TlCdF2Br (P4mm)

The starting structure is a calculated one, made by putting other elements into a structure from the Materials Project or the Crystallography Open Database and relaxing it with the learned potential PET-OMat.

How was it computed?
r2SCAN+rVV10: meta-GGA DFT (VASP), gave the structure
HSE06: hybrid DFT (VASP), at the r2SCAN+rVV10 geometry
rev-vdW-DF2: plane-wave DFT (VASP), relaxed for itself
HSE12s: hybrid DFT (VASP), at the r2SCAN+rVV10 geometry

Computing times, on virtual CPUs of a shared Intel Xeon server
Method | k-points | One run
r2SCAN+rVV10 (VASP) | 6×6×4 | 1.7 min on 12 CPUs
rev-vdW-DF2 (VASP) | 6×6×4 | 2.2 min on 4 CPUs
HSE06 (VASP) | 4×4×2 | 2 min on 4 CPUs
HSE12s (VASP) | 4×4×2 | 2.7 min on 4 CPUs
One run is the wall time to compute the 5-atom cell from scratch, at fixed geometry with those k-points, plus any analysis of its bands, orbitals and charges, which differs between methods.

Spin-orbit coupling is left out of the properties listed below, though the crystal holds Tl. The formation energy's elemental references include the Br2 molecule. HSE12s is a refit of the screened hybrid HSE06, with more exact exchange of half the range.

Where are the atoms?
The crystal is tetragonal (P4mm). Its primitive cell in POSCAR format:
TlCdF2Br
1.0
2.9826 -2.9838 0.0842
2.9826 2.9838 0.0842
-0.1869 0 6.6201
F Br Cd Tl
2 1 1 1
Direct
0.9915 0.4915 0.7405
0.4915 0.9915 0.7405
0.4915 0.4915 0.2419
0.4915 0.4915 0.6312
0.9915 0.9915 0.0058

Tl has 4 F at 2.75 Å; Cd has 1 Br at 2.58 and 4 F at 2.23 Å.

What does the calculation predict?
Property | Method and value
Band gap (eV) | r2SCAN+rVV10 gives 3.06, HSE06 gives 3.78, rev-vdW-DF2 gives 2.61, HSE12s gives 3.80
Formation energy (eV/atom) | r2SCAN+rVV10 gives −1.876, rev-vdW-DF2 gives −1.729
Volume per atom (Å³) | r2SCAN+rVV10 gives 23.59, rev-vdW-DF2 gives 24.25
Harmonic-mean electron mass (m_e) | rev-vdW-DF2 gives 0.732
Harmonic-mean hole mass (m_e) | r2SCAN+rVV10 gives 1.53, rev-vdW-DF2 gives 1.68

In r2SCAN+rVV10 the gap is indirect; the valence edge is mainly Tl s and Br p.